AlGaSSe2 (Imm2)

AlGaSSe2 was modelled from Ga2SSe2 (I41md) by making a 1 + 1 superlattice of Ga and Al (001) planes (on the ordered crystal's own axes).

HSE06: hybrid DFT (VASP), gave the structure
r2SCAN: meta-GGA DFT (VASP), relaxed for itself
PET-OMat-S: machine-learned potential, relaxed for itself
r2SCAN+rVV10: meta-GGA DFT (VASP), at the HSE06 geometry

Computing times, on virtual CPUs of a shared AMD EPYC server
Method | k-points | One run
HSE06 (VASP) | 2×2×2 | 6.5 min on 2 CPUs
r2SCAN (VASP) | 5×5×5 | 4.7 min on 2 CPUs
r2SCAN+rVV10 (VASP) | 5×5×5 | 10 min on 1 CPU
MN12-L (VASP) | 5×5×5 | 19 min on 4 CPUs
RS-DDH (VASP) | 3×3×3 | 4.8 min on 8 CPUs
PET-OMat-S | n/a | under 1 s on 1 CPU
One run is the wall time to compute the 10-atom cell from scratch, at fixed geometry with those k-points, plus any analysis of its bands, orbitals and charges, which differs between methods. One run of RS-DDH (VASP) leaves out the run for its permittivity. Semilocal runs correct the energies, forces and stresses of HSE06 (VASP) for a coarse k-mesh, and a single run's time leaves them out.

The formation energy's elemental references include the S8 molecule. Optical values are for the mean permittivity over polarisations, from direct transitions, broadened by 0.1 eV or more, and lack excitons, local fields and phonons. They have a k-mesh of their own (8×8×8), which can leave them a few per cent off. For HSE06 they come from its own bands, often on a coarser mesh. The onset of absorption is not the band gap. In tests on known crystals, it was typically 23% too low in PBEsol and 8% too low in r2SCAN, but 9% too high with the hybrid HSE06. In tests on transparent crystals, the index at 589 nm was typically 11% too high in PBEsol and 6% too high in r2SCAN, and 3 or 4% off with the hybrid HSE06. The HSE06 k-mesh is coarse, which can put its gap about 0.1 eV off.

Property | HSE06 | r2SCAN | PET-OMat-S | r2SCAN+rVV10
Band gap (eV) | 2.91 | 2.32 | n/a | 2.28
Formation energy (eV/atom) | −0.872 | −0.880 | −0.748 | n/a
Volume per atom (Å³) | 27.63 | 27.45 | 28.46 | n/a
Onset of strong absorption (10 per μm), in eV | 4.37 | 3.78 | n/a | 3.76
Reflectance at 589 nm (%) | 15.3 | 17.7 | n/a | 17.8
Refractive index at 589 nm | 2.28 | 2.45 | n/a | 2.46

In HSE06 the gap is nearly direct; the valence edge is mainly Se p; the conduction edge is mainly Ga s and Se p.

At 0 K, PET-OMat-S finds no imaginary vibration in a supercell of 80 atoms.

data_AlGaSSe2
_symmetry_space_group_name_H-M 'Imm2'
_symmetry_Int_Tables_number 44
_cell_length_a 6.966
_cell_length_b 7.023
_cell_length_c 11.298
_cell_angle_alpha 90
_cell_angle_beta 90
_cell_angle_gamma 90
loop_
_atom_site_label
_atom_site_fract_x
_atom_site_fract_y
_atom_site_fract_z
S1 0 0 0.3618
S2 0.5 0 0.1058
Al1 0.2342 0 0
Ga1 0 0.2625 0.2512
Se1 0.2449 0 0.7871
Se2 0 0.253 0.0363

Al has 1 S at 2.20 and 3 Se at 2.41 to 2.45 Å; Ga has 1 S at 2.23 and 3 Se at 2.43 to 2.47 Å.